Relaxed structures: In6GaBi

In In6GaBi, one In atom in 24 (next to 4 Ga and 8 In) was replaced by Si, Cd or Sn. All runs used one cell of 32 atoms, in which the atoms and the lattice relaxed.

In6GaBi (P4/mmm), relaxed in HSE06 (doubtful: the k-mesh, or the interpolation on it, may be too coarse):
{"group": "P4/mmm", "cell": {"a": 4.933, "c": 8.739}, "sites": [["Bi", "1d", 0.5, 0.5, 0.5], ["Ga", "1c", 0.5, 0.5, 0], ["In", "1a", 0, 0, 0], ["In", "1b", 0, 0, 0.5], ["In", "4i", 0, 0.5, 0.2352]]}

Si substituting for In (next to 4 Ga and 8 In) in In6GaBi (P4/mmm), 1 in 24, relaxed in PBEsol (doubtful: the k-mesh, or the interpolation on it, may be too coarse):
32
Lattice="10.2961 0 0 0 -9.4297 -0.0002 -5.148 -4.715 -8.2893" pbc="T T T"
In -2.689 -4.693 -6.482
In 2.689 -4.693 -6.482
In 5.148 -11.921 -6.444
In -2.592 -9.404 -6.365
In 2.592 -9.404 -6.365
In 5.148 -6.996 -6.419
In 0 -11.859 -6.264
In 0 -7.061 -6.284
In 5.148 -9.455 -4.212
In 0 -9.429 -4.193
Bi 2.583 -7.031 -4.157
Bi 7.713 -7.031 -4.157
Bi -2.564 -11.746 -4.146
Bi 2.564 -11.746 -4.146
In 0 -4.74 -4.088
In 5.148 -4.714 -4.113
In 5.148 -7.14 -2.039
In 5.148 -2.351 -2.019
In 0 -7.212 -1.858
In 2.558 -4.69 -1.938
In 7.738 -4.69 -1.938
In 0 -2.279 -1.884
In 2.461 -9.409 -1.822
In 7.835 -9.409 -1.822
Ga 2.701 -6.986 -0.007
Ga 7.595 -6.986 -0.007
In 5.148 -4.759 -0.004
In 0 -4.743 -0.009
Ga 2.693 -2.397 -0.006
Ga 7.603 -2.397 -0.006
Si 0 -0.068 -0.006
In 5.148 -0.025 -0.009

Si substituting for In (next to 4 Ga and 8 In) in In6GaBi (P4/mmm), 1 in 24, relaxed in HSE06 (doubtful: this method may have relaxed the cell to another structure than the given one):
32
Lattice="10.653 0 0 0 -9.4302 -0.0006 -5.3265 -4.7156 -8.38" pbc="T T T"
In 5.326 -12.167 -6.665
In 0 -7.257 -6.59
In -2.656 -9.234 -6.493
In 2.656 -9.234 -6.493
In -2.702 -4.538 -6.531
In 2.702 -4.538 -6.531
In 5.326 -7.21 -6.274
In 0 -12.015 -6.173
In 5.326 -9.779 -4.266
Bi -2.494 -11.468 -4.166
Bi 2.493 -11.468 -4.166
In 0 -9.274 -4.237
Bi 2.829 -6.753 -4.231
Bi 7.824 -6.753 -4.231
In 5.326 -4.561 -4.157
In 0 -5.064 -4.123
In 5.326 -7.299 -2.223
In 0 -2.492 -2.119
In 2.632 -9.253 -1.867
In 8.021 -9.253 -1.867
In 2.675 -4.52 -1.902
In 7.978 -4.52 -1.902
In 5.326 -2.544 -1.806
In 0 -7.467 -1.717
Ga 2.694 -6.873 -0.007
Ga 7.959 -6.873 -0.007
In 5.326 -5.192 -0.004
In 0 -4.88 -0.012
Ga 2.506 -2.158 -0.009
Ga 8.146 -2.158 -0.009
Si 0 -0.621 -0.004
In 5.326 -0.059 -0.006

Cd substituting for In (next to 4 Ga and 8 In) in In6GaBi (P4/mmm), 1 in 24, relaxed in PBEsol (doubtful: the k-mesh, or the interpolation on it, may be too coarse):
{"group": "I4/mmm", "cell": {"a": 9.709, "c": 17.219}, "sites": [["Bi", "8f", 0.25, 0.25, 0.25], ["Cd", "2a", 0, 0, 0], ["Ga", "8h", 0.2496, 0.2496, 0], ["In", "2b", 0, 0, 0.5], ["In", "4c", 0, 0.5, 0], ["In", "4d", 0, 0.5, 0.25], ["In", "4e", 0, 0, 0.2509], ["In", "16n", 0, 0.2457, 0.1154], ["In", "16n", 0, 0.2513, 0.3828]]}

Cd substituting for In (next to 4 Ga and 8 In) in In6GaBi (P4/mmm), 1 in 24, relaxed in r2SCAN (doubtful: the k-mesh, or the interpolation on it, may be too coarse):
{"group": "I4/mmm", "cell": {"a": 9.806, "c": 17.408}, "sites": [["Bi", "8f", 0.25, 0.25, 0.25], ["Cd", "2a", 0, 0, 0], ["Ga", "8h", 0.2484, 0.2484, 0], ["In", "2b", 0, 0, 0.5], ["In", "4c", 0, 0.5, 0], ["In", "4d", 0, 0.5, 0.25], ["In", "4e", 0, 0, 0.251], ["In", "16n", 0, 0.2457, 0.1152], ["In", "16n", 0, 0.2512, 0.3835]]}

Cd substituting for In (next to 4 Ga and 8 In) in In6GaBi (P4/mmm), 1 in 24, relaxed in HSE06 (doubtful: the k-mesh, or the interpolation on it, may be too coarse):
{"group": "I4/mmm", "cell": {"a": 9.844, "c": 17.469}, "sites": [["Bi", "8f", 0.25, 0.25, 0.25], ["Cd", "2a", 0, 0, 0], ["Ga", "8h", 0.2489, 0.2489, 0], ["In", "2b", 0, 0, 0.5], ["In", "4c", 0, 0.5, 0], ["In", "4d", 0, 0.5, 0.25], ["In", "4e", 0, 0, 0.251], ["In", "16n", 0, 0.2463, 0.1163], ["In", "16n", 0, 0.2511, 0.3824]]}

Sn substituting for In (next to 4 Ga and 8 In) in In6GaBi (P4/mmm), 1 in 24, relaxed in PBEsol:
{"group": "I4/mmm", "cell": {"a": 9.29, "c": 19.009}, "sites": [["Bi", "8f", 0.25, 0.25, 0.25], ["Ga", "8h", 0.2488, 0.2488, 0], ["In", "2b", 0, 0, 0.5], ["In", "4c", 0, 0.5, 0], ["In", "4d", 0, 0.5, 0.25], ["In", "4e", 0, 0, 0.2499], ["In", "16n", 0, 0.2501, 0.1185], ["In", "16n", 0, 0.2506, 0.3822], ["Sn", "2a", 0, 0, 0]]}

Sn substituting for In (next to 4 Ga and 8 In) in In6GaBi (P4/mmm), 1 in 24, relaxed in r2SCAN:
{"group": "I4/mmm", "cell": {"a": 9.322, "c": 19.451}, "sites": [["Bi", "8f", 0.25, 0.25, 0.25], ["Ga", "8h", 0.2475, 0.2475, 0], ["In", "2b", 0, 0, 0.5], ["In", "4c", 0, 0.5, 0], ["In", "4d", 0, 0.5, 0.25], ["In", "4e", 0, 0, 0.248], ["In", "16n", 0, 0.2502, 0.1174], ["In", "16n", 0, 0.2505, 0.3827], ["Sn", "2a", 0, 0, 0]]}

Sn substituting for In (next to 4 Ga and 8 In) in In6GaBi (P4/mmm), 1 in 24, relaxed in HSE06:
{"group": "I4/mmm", "cell": {"a": 9.417, "c": 19.276}, "sites": [["Bi", "8f", 0.25, 0.25, 0.25], ["Ga", "8h", 0.2476, 0.2476, 0], ["In", "2b", 0, 0, 0.5], ["In", "4c", 0, 0.5, 0], ["In", "4d", 0, 0.5, 0.25], ["In", "4e", 0, 0, 0.2498], ["In", "16n", 0, 0.2495, 0.119], ["In", "16n", 0, 0.2509, 0.3816], ["Sn", "2a", 0, 0, 0]]}
